Relaxed structures: Ti2N

Films of Ti2N with (001) faces were cut to different thicknesses. Each has the bulk's composition, and bare surfaces. The in-plane lattice was held at the bulk's, and all atoms relaxed.

The (001) surface of Ti2N (I41/amd), 4.4 Å film, relaxed in LDA (Quantum ESPRESSO):
6
Lattice="4.0756 0 0 0 4.0756 0 0 0 15.4979" pbc="T T F"
N 2.038 0 6.509
Ti 0 0 6.849
Ti 2.038 2.038 6.778
Ti 2.038 0 8.648
Ti 0 2.038 8.72
N 0 0 8.989

The (001) surface of Ti2N (I41/amd), 6.5 Å film, relaxed in LDA (Quantum ESPRESSO):
9
Lattice="4.0756 0 0 0 4.0756 0 0 0 17.6748" pbc="T T F"
N 2.038 0 6.547
Ti 2.038 2.038 6.769
Ti 0 0 6.873
N 0 0 8.837
Ti 2.038 0 8.768
Ti 0 2.038 8.907
Ti 0 0 10.802
Ti 2.038 2.038 10.906
N 0 2.038 11.128

The (001) surface of Ti2N (I41/amd), 8.7 Å film, relaxed in LDA (Quantum ESPRESSO):
12
Lattice="4.0756 0 0 0 4.0756 0 0 0 19.8517" pbc="T T F"
N 2.038 0 6.551
Ti 2.038 2.038 6.749
Ti 0 0 6.876
Ti 2.038 0 8.714
N 0 0 8.872
Ti 0 2.038 8.958
Ti 0 0 10.894
N 0 2.038 10.979
Ti 2.038 2.038 11.137
Ti 0 2.038 12.976
Ti 2.038 0 13.103
N 2.038 2.038 13.3

The (001) surface of Ti2N (I41/amd), 10.9 Å film, relaxed in LDA (Quantum ESPRESSO):
15
Lattice="4.0756 0 0 0 4.0756 0 0 0 22.0286" pbc="T T F"
N 2.038 0 6.555
Ti 2.038 2.038 6.762
Ti 0 0 6.888
Ti 2.038 0 8.731
N 0 0 8.876
Ti 0 2.038 8.956
Ti 0 0 10.862
N 0 2.038 11.014
Ti 2.038 2.038 11.167
Ti 0 2.038 13.073
N 2.038 2.038 13.153
Ti 2.038 0 13.298
Ti 2.038 2.038 15.141
Ti 0 0 15.266
N 2.038 0 15.474
